Relaxed structures: SrMnGa2Ge

In SrMnGa2Ge, one Ga atom in 12 was replaced by Al or Si. All runs used one cell of 30 atoms, in which the atoms and the lattice relaxed.

SrMnGa2Ge (P2/m), spin-polarized, relaxed in r2SCAN:
{"group": "P2/m", "cell": {"a": 4.701, "b": 4.726, "c": 4.725, "beta": 90.05}, "sites": [["Ga", "1e", 0.5, 0.5, 0], ["Ga", "1g", 0.5, 0, 0.5], ["Ge", "1f", 0, 0.5, 0.5], ["Mn", "1h", 0.5, 0.5, 0.5], ["Sr", "1a", 0, 0, 0]]}

SrMnGa2Ge (P2/m), spin-polarized, relaxed in PBEsol:
{"group": "P2/m", "cell": {"a": 4.551, "b": 4.625, "c": 4.625, "beta": 90.01}, "sites": [["Ga", "1e", 0.5, 0.5, 0], ["Ga", "1g", 0.5, 0, 0.5], ["Ge", "1f", 0, 0.5, 0.5], ["Mn", "1h", 0.5, 0.5, 0.5], ["Sr", "1a", 0, 0, 0]]}

SrMnGa2Ge (P2/m), spin-polarized, relaxed in r2SCAN+rVV10:
{"group": "P2/m", "cell": {"a": 4.678, "b": 4.704, "c": 4.703, "beta": 90.05}, "sites": [["Ga", "1e", 0.5, 0.5, 0], ["Ga", "1g", 0.5, 0, 0.5], ["Ge", "1f", 0, 0.5, 0.5], ["Mn", "1h", 0.5, 0.5, 0.5], ["Sr", "1a", 0, 0, 0]]}

Al substituting for Ga in SrMnGa2Ge (P2/m), 1 in 12, spin-polarized, relaxed in r2SCAN (doubtful):
{"group": "C2/m", "cell": {"a": 13.252, "b": 9.437, "c": 10.562, "beta": 108.01}, "sites": [["Al", "2d", 0, 0.5, 0.5], ["Ga", "2c", 0, 0, 0.5], ["Ga", "4g", 0, 0.2502, 0], ["Ga", "4i", 0.166, 0.5, 0.1661], ["Ga", "4i", 0.1694, 0, 0.1611], ["Ga", "8j", 0.1594, 0.2499, 0.6632], ["Ge", "4i", 0.0787, 0.5, 0.8337], ["Ge", "4i", 0.0883, 0, 0.8319], ["Ge", "4i", 0.2397, 0.5, 0.5025], ["Mn", "2a", 0, 0, 0], ["Mn", "2b", 0, 0.5, 0], ["Mn", "4i", 0.1642, 0.5, 0.6743], ["Mn", "4i", 0.173, 0, 0.6568], ["Sr", "4e", 0.25, 0.25, 0], ["Sr", "8j", 0.0871, 0.2419, 0.3301]]}

Al substituting for Ga in SrMnGa2Ge (P2/m), 1 in 12, spin-polarized, relaxed in PBEsol:
{"group": "C2/m", "cell": {"a": 12.971, "b": 9.254, "c": 10.203, "beta": 107.64}, "sites": [["Al", "2d", 0, 0.5, 0.5], ["Ga", "2c", 0, 0, 0.5], ["Ga", "4g", 0, 0.2502, 0], ["Ga", "4i", 0.1666, 0.5, 0.1669], ["Ga", "4i", 0.1676, 0, 0.165], ["Ga", "8j", 0.163, 0.2503, 0.6644], ["Ge", "4i", 0.0806, 0.5, 0.8303], ["Ge", "4i", 0.0838, 0, 0.8338], ["Ge", "4i", 0.2467, 0.5, 0.4967], ["Mn", "2a", 0, 0, 0], ["Mn", "2b", 0, 0.5, 0], ["Mn", "4i", 0.1665, 0, 0.667], ["Mn", "4i", 0.1673, 0.5, 0.6671], ["Sr", "4e", 0.25, 0.25, 0], ["Sr", "8j", 0.0856, 0.2462, 0.3321]]}

Al substituting for Ga in SrMnGa2Ge (P2/m), 1 in 12, spin-polarized, relaxed in r2SCAN+rVV10 (doubtful):
{"group": "C2/m", "cell": {"a": 13.289, "b": 9.408, "c": 10.446, "beta": 108.2}, "sites": [["Al", "2d", 0, 0.5, 0.5], ["Ga", "2c", 0, 0, 0.5], ["Ga", "4g", 0, 0.2502, 0], ["Ga", "4i", 0.165, 0.5, 0.1687], ["Ga", "4i", 0.1688, 0, 0.1597], ["Ga", "8j", 0.1585, 0.2507, 0.6619], ["Ge", "4i", 0.0765, 0.5, 0.8269], ["Ge", "4i", 0.0865, 0, 0.8348], ["Ge", "4i", 0.2396, 0.5, 0.4931], ["Mn", "2a", 0, 0, 0], ["Mn", "2b", 0, 0.5, 0], ["Mn", "4i", 0.168, 0, 0.6647], ["Mn", "4i", 0.1686, 0.5, 0.6708], ["Sr", "4e", 0.25, 0.25, 0], ["Sr", "8j", 0.0882, 0.2404, 0.3315]]}

Si substituting for Ga in SrMnGa2Ge (P2/m), 1 in 12, spin-polarized, relaxed in r2SCAN (doubtful):
{"group": "C2/m", "cell": {"a": 13.221, "b": 9.429, "c": 10.557, "beta": 108.26}, "sites": [["Ga", "2c", 0, 0, 0.5], ["Ga", "4g", 0, 0.2508, 0], ["Ga", "4i", 0.1666, 0.5, 0.1646], ["Ga", "4i", 0.1691, 0, 0.1701], ["Ga", "8j", 0.1674, 0.2491, 0.6688], ["Ge", "4i", 0.0849, 0.5, 0.841], ["Ge", "4i", 0.0857, 0, 0.8292], ["Ge", "4i", 0.2487, 0.5, 0.5106], ["Mn", "2a", 0, 0, 0], ["Mn", "2b", 0, 0.5, 0], ["Mn", "4i", 0.1564, 0.5, 0.667], ["Mn", "4i", 0.1729, 0, 0.6567], ["Si", "2d", 0, 0.5, 0.5], ["Sr", "4e", 0.25, 0.25, 0], ["Sr", "8j", 0.0816, 0.2533, 0.3342]]}

Si substituting for Ga in SrMnGa2Ge (P2/m), 1 in 12, spin-polarized, relaxed in PBEsol:
{"group": "C2/m", "cell": {"a": 12.948, "b": 9.242, "c": 10.204, "beta": 107.96}, "sites": [["Ga", "2c", 0, 0, 0.5], ["Ga", "4g", 0, 0.2501, 0], ["Ga", "4i", 0.167, 0.5, 0.1659], ["Ga", "4i", 0.1684, 0, 0.1712], ["Ga", "8j", 0.1682, 0.2494, 0.6674], ["Ge", "4i", 0.0824, 0, 0.8312], ["Ge", "4i", 0.085, 0.5, 0.8367], ["Ge", "4i", 0.2467, 0, 0.4954], ["Mn", "2a", 0, 0, 0], ["Mn", "2b", 0, 0.5, 0], ["Mn", "4i", 0.1571, 0.5, 0.6593], ["Mn", "4i", 0.1678, 0, 0.6653], ["Si", "2d", 0, 0.5, 0.5], ["Sr", "4e", 0.25, 0.25, 0], ["Sr", "8j", 0.082, 0.254, 0.3343]]}

Si substituting for Ga in SrMnGa2Ge (P2/m), 1 in 12, spin-polarized, relaxed in r2SCAN+rVV10 (doubtful):
{"group": "C2/m", "cell": {"a": 13.275, "b": 9.398, "c": 10.431, "beta": 108.39}, "sites": [["Ga", "2c", 0, 0, 0.5], ["Ga", "4g", 0, 0.25, 0], ["Ga", "4i", 0.1665, 0, 0.1753], ["Ga", "4i", 0.1684, 0.5, 0.164], ["Ga", "8j", 0.172, 0.2499, 0.6691], ["Ge", "4i", 0.0806, 0, 0.8304], ["Ge", "4i", 0.0904, 0.5, 0.8408], ["Ge", "4i", 0.2393, 0, 0.4894], ["Mn", "2a", 0, 0, 0], ["Mn", "2b", 0, 0.5, 0], ["Mn", "4i", 0.1593, 0.5, 0.6594], ["Mn", "4i", 0.1666, 0, 0.6665], ["Si", "2d", 0, 0.5, 0.5], ["Sr", "4e", 0.25, 0.25, 0], ["Sr", "8j", 0.08, 0.2598, 0.3348]]}
